Relaxed structures: Ca2Ta2O7

A uniaxial stress strained Ca2Ta2O7 along [110]. Positive strain is tensile. The atoms and the rest of the lattice relaxed, so that the only stress is the imposed one.

Ca2Ta2O7 (Fd-3m), relaxed in LAK (VASP):
{"group": "Fd-3m", "origin": 2, "cell": {"a": 10.496}, "sites": [["Ca", "16d", 0, 0, 0.5], ["O", "8b", 0.125, 0.125, 0.625], ["O", "48f", 0.0676, 0.375, 0.375], ["Ta", "16c", 0, 0, 0]]}

Ca2Ta2O7 (Fd-3m), -1% uniaxial strain along [110], relaxed in HSE06 (VASP):
{"group": "Imma", "cell": {"a": 7.309, "b": 7.394, "c": 10.472}, "sites": [["Ca", "4b", 0, 0, 0.5], ["Ca", "4c", 0.25, 0.25, 0.25], ["O", "4e", 0, 0.25, 0.0664], ["O", "4e", 0, 0.25, 0.3757], ["O", "4e", 0, 0.25, 0.6824], ["O", "16j", 0.1923, 0.0585, 0.8749], ["Ta", "4a", 0, 0, 0], ["Ta", "4d", 0.25, 0.25, 0.75]]}

Ca2Ta2O7 (Fd-3m), -1% uniaxial strain along [110], relaxed in PBEsol (VASP):
{"group": "Imma", "cell": {"a": 7.297, "b": 7.382, "c": 10.455}, "sites": [["Ca", "4b", 0, 0, 0.5], ["Ca", "4c", 0.25, 0.25, 0.25], ["O", "4e", 0, 0.25, 0.0676], ["O", "4e", 0, 0.25, 0.3757], ["O", "4e", 0, 0.25, 0.681], ["O", "16j", 0.1935, 0.0572, 0.8749], ["Ta", "4a", 0, 0, 0], ["Ta", "4d", 0.25, 0.25, 0.75]]}

Ca2Ta2O7 (Fd-3m), -1% uniaxial strain along [110], relaxed in r2SCAN (VASP):
{"group": "Imma", "cell": {"a": 7.317, "b": 7.402, "c": 10.484}, "sites": [["Ca", "4b", 0, 0, 0.5], ["Ca", "4c", 0.25, 0.25, 0.25], ["O", "4e", 0, 0.25, 0.0672], ["O", "4e", 0, 0.25, 0.3758], ["O", "4e", 0, 0.25, 0.6816], ["O", "16j", 0.193, 0.0577, 0.8749], ["Ta", "4a", 0, 0, 0], ["Ta", "4d", 0.25, 0.25, 0.75]]}

Ca2Ta2O7 (Fd-3m), -0.5% uniaxial strain along [110], relaxed in HSE06 (VASP):
{"group": "Imma", "cell": {"a": 7.345, "b": 7.388, "c": 10.456}, "sites": [["Ca", "4b", 0, 0, 0.5], ["Ca", "4c", 0.25, 0.25, 0.25], ["O", "4e", 0, 0.25, 0.0665], ["O", "4e", 0, 0.25, 0.3754], ["O", "4e", 0, 0.25, 0.6829], ["O", "16j", 0.1919, 0.0585, 0.8749], ["Ta", "4a", 0, 0, 0], ["Ta", "4d", 0.25, 0.25, 0.75]]}

Ca2Ta2O7 (Fd-3m), -0.5% uniaxial strain along [110], relaxed in PBEsol (VASP):
{"group": "Imma", "cell": {"a": 7.334, "b": 7.376, "c": 10.439}, "sites": [["Ca", "4b", 0, 0, 0.5], ["Ca", "4c", 0.25, 0.25, 0.25], ["O", "4e", 0, 0.25, 0.0677], ["O", "4e", 0, 0.25, 0.3754], ["O", "4e", 0, 0.25, 0.6816], ["O", "16j", 0.1932, 0.0572, 0.8749], ["Ta", "4a", 0, 0, 0], ["Ta", "4d", 0.25, 0.25, 0.75]]}

Ca2Ta2O7 (Fd-3m), -0.5% uniaxial strain along [110], relaxed in r2SCAN (VASP):
{"group": "Imma", "cell": {"a": 7.354, "b": 7.396, "c": 10.468}, "sites": [["Ca", "4b", 0, 0, 0.5], ["Ca", "4c", 0.25, 0.25, 0.25], ["O", "4e", 0, 0.25, 0.0673], ["O", "4e", 0, 0.25, 0.3754], ["O", "4e", 0, 0.25, 0.6821], ["O", "16j", 0.1927, 0.0577, 0.8749], ["Ta", "4a", 0, 0, 0], ["Ta", "4d", 0.25, 0.25, 0.75]]}

Ca2Ta2O7 (Fd-3m), +0.5% uniaxial strain along [110], relaxed in HSE06 (VASP):
{"group": "Imma", "cell": {"a": 7.377, "b": 7.419, "c": 10.426}, "sites": [["Ca", "4b", 0, 0, 0.5], ["Ca", "4c", 0.25, 0.25, 0.25], ["O", "4e", 0, 0.25, 0.0662], ["O", "4e", 0, 0.25, 0.3754], ["O", "4e", 0, 0.25, 0.6834], ["O", "16j", 0.1916, 0.0588, 0.875], ["Ta", "4a", 0, 0, 0], ["Ta", "4d", 0.25, 0.25, 0.75]]}

Ca2Ta2O7 (Fd-3m), +0.5% uniaxial strain along [110], relaxed in PBEsol (VASP):
{"group": "Imma", "cell": {"a": 7.365, "b": 7.407, "c": 10.408}, "sites": [["Ca", "4b", 0, 0, 0.5], ["Ca", "4c", 0.25, 0.25, 0.25], ["O", "4e", 0, 0.25, 0.0673], ["O", "4e", 0, 0.25, 0.3754], ["O", "4e", 0, 0.25, 0.6821], ["O", "16j", 0.1929, 0.0575, 0.8749], ["Ta", "4a", 0, 0, 0], ["Ta", "4d", 0.25, 0.25, 0.75]]}

Ca2Ta2O7 (Fd-3m), +0.5% uniaxial strain along [110], relaxed in r2SCAN (VASP):
{"group": "Imma", "cell": {"a": 7.385, "b": 7.428, "c": 10.437}, "sites": [["Ca", "4b", 0, 0, 0.5], ["Ca", "4c", 0.25, 0.25, 0.25], ["O", "4e", 0, 0.25, 0.0669], ["O", "4e", 0, 0.25, 0.3754], ["O", "4e", 0, 0.25, 0.6826], ["O", "16j", 0.1924, 0.058, 0.8749], ["Ta", "4a", 0, 0, 0], ["Ta", "4d", 0.25, 0.25, 0.75]]}

Ca2Ta2O7 (Fd-3m), +1% uniaxial strain along [110], relaxed in HSE06 (VASP):
{"group": "Imma", "cell": {"a": 7.371, "b": 7.456, "c": 10.409}, "sites": [["Ca", "4b", 0, 0, 0.5], ["Ca", "4c", 0.25, 0.25, 0.25], ["O", "4e", 0, 0.25, 0.0658], ["O", "4e", 0, 0.25, 0.3757], ["O", "4e", 0, 0.25, 0.6833], ["O", "16j", 0.1917, 0.0591, 0.8749], ["Ta", "4a", 0, 0, 0], ["Ta", "4d", 0.25, 0.25, 0.75]]}

Ca2Ta2O7 (Fd-3m), +1% uniaxial strain along [110], relaxed in PBEsol (VASP):
{"group": "Imma", "cell": {"a": 7.36, "b": 7.444, "c": 10.393}, "sites": [["Ca", "4b", 0, 0, 0.5], ["Ca", "4c", 0.25, 0.25, 0.25], ["O", "4e", 0, 0.25, 0.0668], ["O", "4e", 0, 0.25, 0.3757], ["O", "4e", 0, 0.25, 0.682], ["O", "16j", 0.1929, 0.0579, 0.8749], ["Ta", "4a", 0, 0, 0], ["Ta", "4d", 0.25, 0.25, 0.75]]}

Ca2Ta2O7 (Fd-3m), +1% uniaxial strain along [110], relaxed in r2SCAN (VASP):
{"group": "Imma", "cell": {"a": 7.38, "b": 7.465, "c": 10.421}, "sites": [["Ca", "4b", 0, 0, 0.5], ["Ca", "4c", 0.25, 0.25, 0.25], ["O", "4e", 0, 0.25, 0.0665], ["O", "4e", 0, 0.25, 0.3758], ["O", "4e", 0, 0.25, 0.6825], ["O", "16j", 0.1925, 0.0584, 0.8749], ["Ta", "4a", 0, 0, 0], ["Ta", "4d", 0.25, 0.25, 0.75]]}

Ca2Ta2O7 (Fd-3m), +1% uniaxial strain along [110], relaxed in LAK (VASP):
{"group": "Imma", "cell": {"a": 7.412, "b": 7.497, "c": 10.465}, "sites": [["Ca", "4b", 0, 0, 0.5], ["Ca", "4c", 0.25, 0.25, 0.25], ["O", "4e", 0, 0.25, 0.0668], ["O", "4e", 0, 0.25, 0.3757], ["O", "4e", 0, 0.25, 0.6824], ["O", "16j", 0.1927, 0.0582, 0.875], ["Ta", "4a", 0, 0, 0], ["Ta", "4d", 0.25, 0.25, 0.75]]}

Ca2Ta2O7 (Fd-3m), +1% uniaxial strain along [110], other dimensions held, relaxed in HSE06 (VASP):
{"group": "Imma", "cell": {"a": 7.382, "b": 7.456, "c": 10.44}, "sites": [["Ca", "4b", 0, 0, 0.5], ["Ca", "4c", 0.25, 0.25, 0.25], ["O", "4e", 0, 0.25, 0.0656], ["O", "4e", 0, 0.25, 0.3756], ["O", "4e", 0, 0.25, 0.6836], ["O", "16j", 0.1914, 0.0594, 0.8749], ["Ta", "4a", 0, 0, 0], ["Ta", "4d", 0.25, 0.25, 0.75]]}

Ca2Ta2O7 (Fd-3m), +1% uniaxial strain along [110], other dimensions held, relaxed in PBEsol (VASP):
{"group": "Imma", "cell": {"a": 7.371, "b": 7.444, "c": 10.424}, "sites": [["Ca", "4b", 0, 0, 0.5], ["Ca", "4c", 0.25, 0.25, 0.25], ["O", "4e", 0, 0.25, 0.0666], ["O", "4e", 0, 0.25, 0.3756], ["O", "4e", 0, 0.25, 0.6823], ["O", "16j", 0.1926, 0.0582, 0.8749], ["Ta", "4a", 0, 0, 0], ["Ta", "4d", 0.25, 0.25, 0.75]]}

Ca2Ta2O7 (Fd-3m), +1% uniaxial strain along [110], other dimensions held, relaxed in r2SCAN (VASP):
{"group": "Imma", "cell": {"a": 7.391, "b": 7.465, "c": 10.452}, "sites": [["Ca", "4b", 0, 0, 0.5], ["Ca", "4c", 0.25, 0.25, 0.25], ["O", "4e", 0, 0.25, 0.0663], ["O", "4e", 0, 0.25, 0.3756], ["O", "4e", 0, 0.25, 0.6828], ["O", "16j", 0.1921, 0.0586, 0.8749], ["Ta", "4a", 0, 0, 0], ["Ta", "4d", 0.25, 0.25, 0.75]]}
